Relaxed structures: Cd2SSe

In strained Cd2SSe, one Cd atom in 14 (next to 1 S and 3 Se) was replaced by Al or Bi. All runs used one cell of 28 atoms, in which the atoms and the lattice normal to the strained plane relaxed.

Cd2SSe (R3m), under -3% of biaxial strain in the (0001) plane ({111} on the underlying cubic axes), relaxed in PBEsol (GPAW):
{"group": "R3m", "cell": {"a": 4.086, "c": 21.132}, "sites": [["Cd", "3a", 0, 0, 0.0056], ["Cd", "3a", 0, 0, 0.4984], ["S", "3a", 0, 0, 0.1239], ["Se", "3a", 0, 0, 0.6221]]}

Al substituting for Cd (next to 1 S and 3 Se) in Cd2SSe (R3m), under -3% of biaxial strain in the (0001) plane ({111} on the underlying cubic axes), 1 in 14, relaxed in PBEsol (GPAW):
{"group": "R3", "cell": {"a": 10.81, "c": 21.098}, "sites": [["Al", "3a", 0, 0, 0.0023], ["Cd", "3a", 0, 0, 0.4995], ["Cd", "9b", 0.0456, 0.8064, 0.6727], ["Cd", "9b", 0.0494, 0.8126, 0.1622], ["Cd", "9b", 0.1463, 0.4319, 0.4995], ["Cd", "9b", 0.1483, 0.4293, 0.0071], ["S", "3a", 0, 0, 0.1109], ["S", "9b", 0.0487, 0.8091, 0.7912], ["S", "9b", 0.1398, 0.4294, 0.1254], ["Se", "3a", 0, 0, 0.6236], ["Se", "9b", 0.0525, 0.8146, 0.2868], ["Se", "9b", 0.1534, 0.443, 0.6263]]}

Bi substituting for Cd (next to 1 S and 3 Se) in Cd2SSe (R3m), under -3% of biaxial strain in the (0001) plane ({111} on the underlying cubic axes), 1 in 14, relaxed in PBEsol (GPAW):
{"group": "R3", "cell": {"a": 10.81, "c": 21.661}, "sites": [["Bi", "3a", 0, 0, 0.0117], ["Cd", "3a", 0, 0, 0.4985], ["Cd", "9b", 0.0497, 0.805, 0.1704], ["Cd", "9b", 0.0527, 0.814, 0.6727], ["Cd", "9b", 0.1437, 0.4272, 0.4921], ["Cd", "9b", 0.1475, 0.4285, 0.0064], ["S", "3a", 0, 0, 0.1424], ["S", "9b", 0.0506, 0.8082, 0.7884], ["S", "9b", 0.1457, 0.4283, 0.1224], ["Se", "3a", 0, 0, 0.621], ["Se", "9b", 0.0527, 0.8089, 0.2913], ["Se", "9b", 0.1367, 0.4241, 0.6152]]}
